Relaxed structures: TaNb3N4

In TaNb3N4, every N atom was replaced by C or P. Each began in the structure of TaNb3N4, and the atoms and the lattice relaxed within its symmetry.

TaNb3C4 (P3m1), held on the lattice of TaNb3N4, relaxed in PBE (VASP):
{"group": "P3m1", "cell": {"a": 3.178, "c": 12.072}, "sites": [["C", "1b", "1/3", "2/3", 0.1828], ["C", "1b", "1/3", "2/3", 0.6829], ["C", "1c", "2/3", "1/3", 0.4327], ["C", "1c", "2/3", "1/3", 0.9338], ["Nb", "1b", "1/3", "2/3", 0.5096], ["Nb", "1c", "2/3", "1/3", 0.2603], ["Nb", "1c", "2/3", "1/3", 0.7588], ["Ta", "1b", "1/3", "2/3", 0.0091]]}
